Relaxed structures: Pd2MnGa

Hydrostatic pressure was applied to Pd2MnGa. The atoms and the lattice relaxed at each pressure.

Pd2MnGa (Fm-3m), spin-polarized, unstable to distortion according to a learned potential, relaxed in optB86b-vdW (VASP):
{"group": "Fm-3m", "cell": {"a": 6.137}, "sites": [["Ga", "4a", 0, 0, 0], ["Mn", "4b", 0, 0, 0.5], ["Pd", "8c", 0.25, 0.25, 0.25]]}

Pd2MnGa (Fm-3m), at 5 GPa, spin-polarized, relaxed in PBEsol (Quantum ESPRESSO):
{"group": "Fm-3m", "cell": {"a": 6.043}, "sites": [["Ga", "4a", 0, 0, 0], ["Mn", "4b", 0, 0, 0.5], ["Pd", "8c", 0.25, 0.25, 0.25]]}

Pd2MnGa (Fm-3m), at 5 GPa, spin-polarized, relaxed in optB86b-vdW (VASP):
{"group": "Fm-3m", "cell": {"a": 6.077}, "sites": [["Ga", "4a", 0, 0, 0], ["Mn", "4b", 0, 0, 0.5], ["Pd", "8c", 0.25, 0.25, 0.25]]}

Pd2MnGa (Fm-3m), at 5 GPa, spin-polarized, relaxed in r2SCAN (VASP):
{"group": "Fm-3m", "cell": {"a": 6.102}, "sites": [["Ga", "4a", 0, 0, 0], ["Mn", "4b", 0, 0, 0.5], ["Pd", "8c", 0.25, 0.25, 0.25]]}

Pd2MnGa (Fm-3m), at 10 GPa, spin-polarized, relaxed in PBEsol (Quantum ESPRESSO):
{"group": "Fm-3m", "cell": {"a": 5.994}, "sites": [["Ga", "4a", 0, 0, 0], ["Mn", "4b", 0, 0, 0.5], ["Pd", "8c", 0.25, 0.25, 0.25]]}

Pd2MnGa (Fm-3m), at 10 GPa, spin-polarized, relaxed in optB86b-vdW (VASP):
{"group": "Fm-3m", "cell": {"a": 6.025}, "sites": [["Ga", "4a", 0, 0, 0], ["Mn", "4b", 0, 0, 0.5], ["Pd", "8c", 0.25, 0.25, 0.25]]}

Pd2MnGa (Fm-3m), at 10 GPa, spin-polarized, relaxed in r2SCAN (VASP):
{"group": "Fm-3m", "cell": {"a": 6.049}, "sites": [["Ga", "4a", 0, 0, 0], ["Mn", "4b", 0, 0, 0.5], ["Pd", "8c", 0.25, 0.25, 0.25]]}

Pd2MnGa (Fm-3m), at 20 GPa, spin-polarized, relaxed in PBEsol (Quantum ESPRESSO):
{"group": "Fm-3m", "cell": {"a": 5.911}, "sites": [["Ga", "4a", 0, 0, 0], ["Mn", "4b", 0, 0, 0.5], ["Pd", "8c", 0.25, 0.25, 0.25]]}

Pd2MnGa (Fm-3m), at 20 GPa, spin-polarized, relaxed in optB86b-vdW (VASP):
{"group": "Fm-3m", "cell": {"a": 5.938}, "sites": [["Ga", "4a", 0, 0, 0], ["Mn", "4b", 0, 0, 0.5], ["Pd", "8c", 0.25, 0.25, 0.25]]}

Pd2MnGa (Fm-3m), at 20 GPa, spin-polarized, relaxed in r2SCAN (VASP):
{"group": "Fm-3m", "cell": {"a": 5.959}, "sites": [["Ga", "4a", 0, 0, 0], ["Mn", "4b", 0, 0, 0.5], ["Pd", "8c", 0.25, 0.25, 0.25]]}
